In3Ga4PAs6 (Cm)

The starting structure is that of GaAs (F-43m), with 3/7 of the Ga replaced by In and 1/7 of the As replaced by P in one ordered arrangement.

How was it computed?
r2SCAN: meta-GGA DFT (our DFT code), gave the structure
PBEsol: plane-wave DFT (our DFT code), relaxed for itself
SevenNet-l3i5: machine-learned potential, relaxed for itself

Computing times, on virtual CPUs of a shared AMD EPYC server
Method | k-points | One run
r2SCAN (our DFT code) | 6×3×3 | 4 min on 1 CPU
r2SCAN (VASP) | 6×3×3 | not given
PBEsol (our DFT code) | 6×3×3 | 2.5 min on 1 CPU
r2SCAN+SOC (our DFT code) | 6×3×3 | 3 min on 6 CPUs
TASK (VASP) | 6×3×3 | not given
HSE06 (our DFT code) | 3×2×2 | 2 min on 2 CPUs
SevenNet-l3i5 | n/a | under 1 s on 1 CPU
One run is the wall time to compute the 14-atom cell from scratch, at fixed geometry with those k-points, plus any analysis of its bands, orbitals and charges, which differs between methods. Semilocal runs correct the energies, forces and stresses of HSE06 (our DFT code) for a coarse k-mesh, and a single run's time leaves them out.

The formation energy's elemental references include orthorhombic P. The hardness isn't simulated, but is estimated as 0.151 times the shear modulus, by Teter's empirical rule. In tests on known covalent crystals, that was typically within 20% of the measured hardness, and at times 50% off. It leaves out the hardening of real samples by alloying, dopants and other defects.

Where are the atoms?
Monoclinic, Cm (No. 8), with a = 17.986 Å, b = 4.117 Å, c = 10.081 Å, β = 112.0°
P 2a (0.1505, 0, 0.6929)
Ga 2a (0.9933, 0, 0.0030), 2a (0.2874, 0, 0.8482), 2a (0.8611, 0, 0.5729), 2a (0.4257, 0, 0.2816)
As 2a (0.2909, 0, 0.0941), 2a (0.5613, 0, 0.9713), 2a (0.8568, 0, 0.8156), 2a (0.4255, 0, 0.5270), 2a (0.7226, 0, 0.4020), 2a (0.9937, 0, 0.2484)
In 2a (0.5736, 0, 0.7193), 2a (0.1433, 0, 0.4358), 2a (0.7141, 0, 0.1380)

What does the calculation predict?
Property | r2SCAN | PBEsol | SevenNet-l3i5
Formation energy (eV/atom) | −0.413 | −0.254 | −0.297
Bulk modulus (GPa) | n/a | 63 | 55
Vickers hardness estimate (GPa) | n/a | 5.3 | 4.3
Shear modulus (GPa) | n/a | 35 | 29

What is known of its stability?
At 0 K, PBEsol finds no imaginary vibration at the zone centre.